Relaxed structures: BaPtGe3

Films of BaPtGe3 with (100) faces were cut to different thicknesses. Each has the bulk's composition, and bare surfaces. The in-plane lattice was held at the bulk's, and all atoms relaxed.

The (100) surface of BaPtGe3 (I4mm), 4.6 Å film, relaxed in r2SCAN:
10
Lattice="4.5977 0 0 0 10.2458 0 0 0 15.2768" pbc="T T F"
Ba 2.299 5.163 6.146
Ge 0 2.358 6.183
Ge 0 7.785 6.472
Ge 2.299 1 6.748
Pt 2.299 8.738 6.987
Pt 0 3.615 8.29
Ge 0 6.123 8.529
Ge 2.299 2.663 8.804
Ba 0 0.04 9.131
Ge 2.299 7.481 9.094

The (100) surface of BaPtGe3 (I4mm), 4.6 Å film, relaxed in PBEsol:
10
Lattice="4.5536 0 0 0 10.1725 0 0 0 15.2768" pbc="T T F"
Ge 0 2.353 6.189
Ba 2.277 5.121 6.2
Ge 0 7.722 6.482
Ge 2.277 0.99 6.719
Pt 2.277 8.679 6.964
Pt 0 3.593 8.313
Ge 0 6.077 8.558
Ge 2.277 2.635 8.794
Ba 0 0.034 9.077
Ge 2.277 7.44 9.088

The (100) surface of BaPtGe3 (I4mm), 6.8 Å film, relaxed in r2SCAN:
15
Lattice="4.5977 0 0 0 10.2458 0 0 0 17.5537" pbc="T T F"
Ge 0 2.54 6.41
Ba 2.299 5.092 6.401
Ge 2.299 1.063 6.517
Ge 0 7.781 6.492
Pt 2.299 8.788 6.762
Ba 0 0.004 8.777
Ge 2.299 2.454 8.777
Pt 0 3.542 8.777
Ge 0 6.073 8.777
Ge 2.299 7.405 8.777
Pt 2.299 8.788 10.792
Ge 2.299 1.063 11.036
Ge 0 2.54 11.144
Ge 0 7.781 11.061
Ba 2.299 5.092 11.153

The (100) surface of BaPtGe3 (I4mm), 6.8 Å film, relaxed in PBEsol:
15
Lattice="4.5536 0 0 0 10.1725 0 0 0 17.5537" pbc="T T F"
Ge 0 2.53 6.422
Ge 2.277 1.049 6.519
Ba 2.277 5.048 6.452
Ge 0 7.718 6.515
Pt 2.277 8.732 6.755
Ba 0 0.013 8.777
Ge 2.277 2.427 8.777
Pt 0 3.524 8.777
Ge 0 6.027 8.777
Ge 2.277 7.362 8.777
Pt 2.277 8.732 10.799
Ge 2.277 1.049 11.035
Ge 0 7.718 11.039
Ge 0 2.53 11.131
Ba 2.277 5.048 11.102

The (100) surface of BaPtGe3 (I4mm), 9.1 Å film, relaxed in r2SCAN:
20
Lattice="4.5977 0 0 0 10.2458 0 0 0 19.8305" pbc="T T F"
Ge 0 2.515 6.392
Ba 2.299 5.118 6.364
Ge 2.299 1.048 6.507
Ge 0 7.764 6.467
Pt 2.299 8.817 6.74
Ge 2.299 2.48 8.72
Pt 0 3.561 8.713
Ge 0 6.128 8.681
Ge 2.299 7.562 8.827
Ba 0 10.217 8.839
Ge 0 2.44 11.004
Ba 2.299 5.094 10.991
Ge 2.299 1.005 11.15
Ge 0 7.603 11.111
Pt 2.299 8.684 11.118
Pt 0 3.694 13.09
Ge 0 6.171 13.323
Ge 2.299 2.641 13.364
Ge 2.299 7.638 13.439
Ba 0 10.241 13.467

The (100) surface of BaPtGe3 (I4mm), 9.1 Å film, relaxed in PBEsol:
20
Lattice="4.5536 0 0 0 10.1725 0 0 0 19.8305" pbc="T T F"
Ge 0 2.501 6.423
Ba 2.277 5.083 6.438
Ge 2.277 1.036 6.519
Ge 0 7.703 6.49
Pt 2.277 8.754 6.745
Ge 2.277 2.453 8.741
Pt 0 3.548 8.731
Ge 0 6.078 8.702
Ge 2.277 7.511 8.836
Ba 0 10.149 8.838
Ge 0 2.425 10.995
Ba 2.277 5.063 10.992
Ge 2.277 0.992 11.128
Ge 0 7.539 11.09
Pt 2.277 8.634 11.1
Pt 0 3.667 13.086
Ge 2.277 2.617 13.34
Ge 0 6.122 13.311
Ge 2.277 7.587 13.408
Ba 0 10.17 13.392
